Relaxed structures: In6AlP4As3

One point defect at a time was put into In6AlP4As3: As-on-P antisite (site 4 of 4); Al-on-As antisite (site 1 of 3); In vacancy (site 5 of 6). The perfect cell has 42 atoms. Its lattice was held, and the atoms relaxed.

In6AlP4As3 (Cm), relaxed in r2SCAN (VASP):
{"group": "Cm", "cell": {"a": 7.258, "b": 4.19, "c": 24.128, "beta": 95.75}, "sites": [["Al", "2a", 0.2144, 0.5, 0.1433], ["As", "2a", 0.0363, 0.5, 0.6089], ["As", "2a", 0.3199, 0.5, 0.4595], ["As", "2a", 0.4667, 0.5, 0.9002], ["In", "2a", 0.0033, 0, 0.0098], ["In", "2a", 0.0729, 0.5, 0.7187], ["In", "2a", 0.1399, 0, 0.4196], ["In", "2a", 0.2868, 0, 0.8603], ["In", "2a", 0.3563, 0.5, 0.5691], ["In", "2a", 0.4259, 0, 0.2778], ["P", "2a", 0.1044, 0, 0.3133], ["P", "2a", 0.1817, 0.5, 0.045], ["P", "2a", 0.2514, 0, 0.754], ["P", "2a", 0.3902, 0, 0.1705]]}

In6AlP4As3 (Cm), relaxed in PBEsol (Quantum ESPRESSO):
{"group": "Cm", "cell": {"a": 7.23, "b": 4.174, "c": 24.02, "beta": 95.76}, "sites": [["Al", "2a", 0.2145, 0.5, 0.1437], ["As", "2a", 0.0363, 0.5, 0.609], ["As", "2a", 0.3199, 0.5, 0.4593], ["As", "2a", 0.4668, 0.5, 0.9004], ["In", "2a", 0.0034, 0, 0.0101], ["In", "2a", 0.073, 0.5, 0.7189], ["In", "2a", 0.1398, 0, 0.4192], ["In", "2a", 0.2868, 0, 0.8603], ["In", "2a", 0.3562, 0.5, 0.569], ["In", "2a", 0.4258, 0, 0.2777], ["P", "2a", 0.1043, 0, 0.313], ["P", "2a", 0.1817, 0.5, 0.045], ["P", "2a", 0.2514, 0, 0.754], ["P", "2a", 0.3901, 0, 0.1705]]}

A neutral As-on-P antisite (site 4 of 4) in In6AlP4As3 (Cm), 42-atom cell, relaxed in r2SCAN (VASP):
42
Lattice="0 -7.258 0 -6.2856 -3.629 0 2.0952 -1.2097 -24.0068" pbc="T T T"
In -4.19 -12.042 -23.799
In -2.048 -8.495 -23.798
In -0.048 -4.866 -23.799
As -4.19 -7.258 -22.937
P 0 -7.258 -22.917
P -2.095 -3.629 -22.917
Al 0 -7.258 -20.555
Al -2.095 -3.629 -20.555
Al -4.19 -7.258 -20.507
P -4.19 -9.682 -19.891
P -2.091 -6.046 -19.891
P -0.005 -2.417 -19.891
In -4.191 -9.683 -17.32
In -2.09 -6.045 -17.32
In -0.005 -2.416 -17.32
P -2.099 -8.466 -16.473
P -4.191 -4.843 -16.473
P 0.003 -4.836 -16.473
In -2.096 -8.467 -13.924
In -4.19 -4.84 -13.924
In 0.001 -4.838 -13.924
As -4.19 -7.258 -12.97
As 0 -7.258 -12.973
As -2.095 -3.629 -12.973
In -4.19 -7.258 -10.343
In 0 -7.257 -10.346
In -2.096 -3.629 -10.346
As -4.191 -9.678 -9.392
As -2.095 -6.048 -9.392
As -0.001 -2.419 -9.397
In -4.19 -9.678 -6.759
In -2.095 -6.048 -6.759
In 0 -2.419 -6.767
P -2.093 -8.469 -5.92
P -4.193 -4.84 -5.92
P 0 -4.836 -5.92
In -2.093 -8.469 -3.371
In -4.193 -4.84 -3.371
In 0 -4.836 -3.371
As -4.185 -7.261 -2.419
As 0 -7.252 -2.419
As -2.101 -3.632 -2.419

A neutral As-on-P antisite (site 4 of 4) in In6AlP4As3 (Cm), 42-atom cell, relaxed in PBEsol (Quantum ESPRESSO):
42
Lattice="0 -7.23 0 -6.2614 -3.615 0 2.0871 -1.205 -23.8993" pbc="T T T"
In -4.174 -11.992 -23.687
In -2.037 -8.464 -23.687
In -0.051 -4.849 -23.687
As -4.174 -7.23 -22.834
P 0 -7.23 -22.814
P -2.087 -3.615 -22.814
Al 0 -7.23 -20.453
Al -2.087 -3.615 -20.453
Al -4.175 -7.23 -20.402
P -4.174 -9.646 -19.803
P -2.082 -6.022 -19.803
P -0.005 -2.407 -19.803
In -4.175 -9.646 -17.244
In -2.082 -6.022 -17.244
In -0.006 -2.407 -17.244
P -2.091 -8.433 -16.406
P -4.175 -4.825 -16.406
P 0.004 -4.817 -16.406
In -2.088 -8.435 -13.871
In -4.174 -4.822 -13.871
In 0.002 -4.819 -13.871
As -4.173 -7.231 -12.915
As 0.001 -7.23 -12.919
As -2.087 -3.616 -12.919
In -4.173 -7.231 -10.299
In 0 -7.228 -10.302
In -2.089 -3.616 -10.302
As -0.001 -2.41 -9.354
As -4.174 -9.641 -9.347
As -2.087 -6.025 -9.347
In -4.174 -9.64 -6.723
In -2.087 -6.025 -6.723
In 0 -2.41 -6.733
P -2.084 -8.437 -5.894
P -4.177 -4.822 -5.894
P 0.001 -4.817 -5.894
In -2.085 -8.436 -3.358
In -4.176 -4.821 -3.358
In 0 -4.818 -3.358
As -4.169 -7.233 -2.405
As 0 -7.224 -2.405
As -2.093 -3.618 -2.405

A neutral Al-on-As antisite (site 1 of 3) in In6AlP4As3 (Cm), 42-atom cell, spin-polarized, relaxed in r2SCAN (VASP):
42
Lattice="0 -7.258 0 -6.2856 -3.629 0 2.0952 -1.2097 -24.0068" pbc="T T T"
In -2.094 -8.468 -23.67
In -4.191 -4.839 -23.718
In 0 -4.838 -23.718
P -4.204 -7.25 -22.853
P 0.014 -7.249 -22.853
P -2.096 -3.645 -22.853
Al -4.203 -7.25 -20.509
Al 0.014 -7.25 -20.509
Al -2.095 -3.645 -20.509
P -4.181 -9.672 -19.869
P -2.095 -6.059 -19.869
P -0.008 -2.415 -19.869
In -4.187 -9.674 -17.311
In -2.096 -6.053 -17.311
In -0.005 -2.416 -17.312
P -2.096 -8.467 -16.463
P -4.191 -4.838 -16.477
P -0.001 -4.838 -16.477
In -2.093 -8.469 -13.929
In -4.191 -4.836 -13.94
In -0.002 -4.84 -13.94
As -4.193 -7.257 -13
As 0.002 -7.257 -12.99
As -2.095 -3.631 -12.99
In -4.194 -7.256 -10.389
In -0.001 -7.256 -10.374
In -2.097 -3.629 -10.374
As -4.192 -9.671 -9.438
As -2.101 -6.05 -9.438
As 0 -2.42 -9.436
In -4.193 -9.66 -6.818
In -2.111 -6.055 -6.818
In 0.016 -2.428 -6.814
P -2.08 -8.476 -5.985
P -4.19 -4.817 -5.98
P -0.018 -4.849 -5.98
In -2.123 -8.452 -3.451
In -4.18 -4.881 -3.443
In 0.042 -4.826 -3.443
As -0.003 -7.265 -2.399
As -2.091 -3.623 -2.399
Al -4.191 -7.258 -2.238

A neutral Al-on-As antisite (site 1 of 3) in In6AlP4As3 (Cm), 42-atom cell, spin-polarized, relaxed in PBEsol (Quantum ESPRESSO):
42
Lattice="0 -7.23 0 -6.2614 -3.615 0 2.0871 -1.205 -23.8993" pbc="T T T"
In -4.175 -4.819 -23.619
In -0.001 -4.82 -23.619
In -2.088 -8.435 -23.54
P -4.191 -7.22 -22.755
P 0.016 -7.22 -22.754
P -2.088 -3.633 -22.754
Al -4.19 -7.221 -20.411
Al 0.014 -7.221 -20.411
Al -2.087 -3.632 -20.411
P -4.164 -9.634 -19.787
P -2.088 -6.037 -19.787
P -0.011 -2.404 -19.787
In -4.17 -9.636 -17.24
In -2.088 -6.031 -17.24
In -0.006 -2.407 -17.24
P -2.087 -8.435 -16.397
P -4.175 -4.819 -16.414
P -0.001 -4.82 -16.414
In -2.083 -8.437 -13.874
In -4.173 -4.818 -13.888
In -0.001 -4.822 -13.888
As -4.175 -7.229 -12.946
As 0.004 -7.229 -12.935
As -2.086 -3.619 -12.935
In -4.175 -7.23 -10.342
In 0.002 -7.23 -10.327
In -2.087 -3.617 -10.327
As -4.172 -9.635 -9.39
As -2.09 -6.029 -9.39
As 0.003 -2.412 -9.391
In -4.173 -9.621 -6.776
In -2.103 -6.036 -6.776
In 0.016 -2.419 -6.777
P -4.174 -4.801 -5.952
P -0.017 -4.83 -5.952
P -2.069 -8.446 -5.948
In -2.134 -8.408 -3.422
In -4.178 -4.876 -3.426
In 0.046 -4.789 -3.426
As 0.001 -7.227 -2.393
As -2.09 -3.617 -2.393
Al -4.175 -7.23 -2.206

A neutral In vacancy (site 5 of 6) in In6AlP4As3 (Cm), 42-atom cell, spin-polarized, relaxed in PBEsol (Quantum ESPRESSO):
41
Lattice="0 -7.23 0 -6.2614 -3.615 0 2.0871 -1.205 -23.8993" pbc="T T T"
In -2.088 -8.432 -23.619
In -4.174 -4.82 -23.612
In -0.003 -4.82 -23.619
P -4.176 -7.233 -22.765
P -0.003 -7.228 -22.765
P -2.085 -3.612 -22.765
Al -4.175 -7.229 -20.374
Al 0.001 -7.231 -20.374
Al -2.089 -3.615 -20.374
P -4.174 -9.647 -19.728
P -2.094 -6.021 -19.728
P 0.006 -2.406 -19.728
In -4.175 -9.704 -17.118
In -2.144 -5.992 -17.116
In 0.055 -2.377 -17.118
P -2.088 -8.435 -16.349
P -0.001 -4.819 -16.349
P -4.176 -4.819 -16.124
In -2.085 -8.435 -13.773
In 0.001 -4.822 -13.773
As 0.404 -7.463 -13.12
As -4.173 -6.77 -13.116
As -2.484 -3.846 -13.116
In -4.173 -7.199 -10.504
In 0.03 -7.247 -10.507
In -2.114 -3.632 -10.504
As -4.173 -9.616 -9.442
As -2.063 -6.039 -9.442
As -0.021 -2.423 -9.442
In -4.174 -9.628 -6.803
In -2.076 -6.031 -6.803
In -0.01 -2.416 -6.803
P -2.087 -8.435 -5.914
P -4.174 -4.82 -5.946
P 0 -4.82 -5.914
In -2.087 -8.434 -3.361
In -4.176 -4.819 -3.386
In -0.001 -4.82 -3.361
As -4.175 -7.224 -2.376
As 0.004 -7.232 -2.371
As -2.092 -3.617 -2.376
